Relaxed structures: LaZrPd2

The outermost plane of La on both faces of a (110) film of LaZrPd2 was replaced by Sc, Sm or Lu. The film has 12 atoms in its cell. They relaxed, at the in-plane lattice that an earlier step gave it.

A (110) film of LaZrPd2, about 7 Å thick (on the ordered crystal's own axes), relaxed in PBEsol (VASP):
12
Lattice="7.3924 0 0 0 4.7421 0 0 0 17.7413" pbc="T T F"
La 0 2.371 6.217
Zr 3.696 2.371 6.536
Pd 2.117 0 6.727
Pd 5.276 0 6.727
La 0 0 8.871
Zr 3.696 0 8.871
Pd 2.247 2.371 8.871
Pd 5.145 2.371 8.871
Pd 2.117 0 11.014
Pd 5.276 0 11.014
Zr 3.696 2.371 11.205
La 0 2.371 11.524

A (110) film of LaZrPd2, about 7 Å thick (on the ordered crystal's own axes), with Sc for the outermost La, relaxed in PBEsol (VASP):
12
Lattice="7.3924 0 0 0 4.7421 0 0 0 18.3266" pbc="T T F"
Zr 3.696 2.371 6.844
Sc 0 2.371 6.866
Pd 2.058 0 7.072
Pd 5.335 0 7.072
La 0 0 9.163
Zr 3.696 0 9.163
Pd 2.221 2.371 9.163
Pd 5.172 2.371 9.163
Pd 2.058 0 11.254
Pd 5.335 0 11.254
Sc 0 2.371 11.461
Zr 3.696 2.371 11.482

A (110) film of LaZrPd2, about 7 Å thick (on the ordered crystal's own axes), with Lu for the outermost La, relaxed in PBEsol (VASP):
12
Lattice="7.3924 0 0 0 4.7421 0 0 0 18.3266" pbc="T T F"
Lu 0 2.371 6.725
Zr 3.696 2.371 6.839
Pd 2.065 0 7.047
Pd 5.328 0 7.047
La 0 0 9.163
Zr 3.696 0 9.163
Pd 2.225 2.371 9.163
Pd 5.167 2.371 9.163
Pd 2.065 0 11.28
Pd 5.328 0 11.28
Zr 3.696 2.371 11.488
Lu 0 2.371 11.602
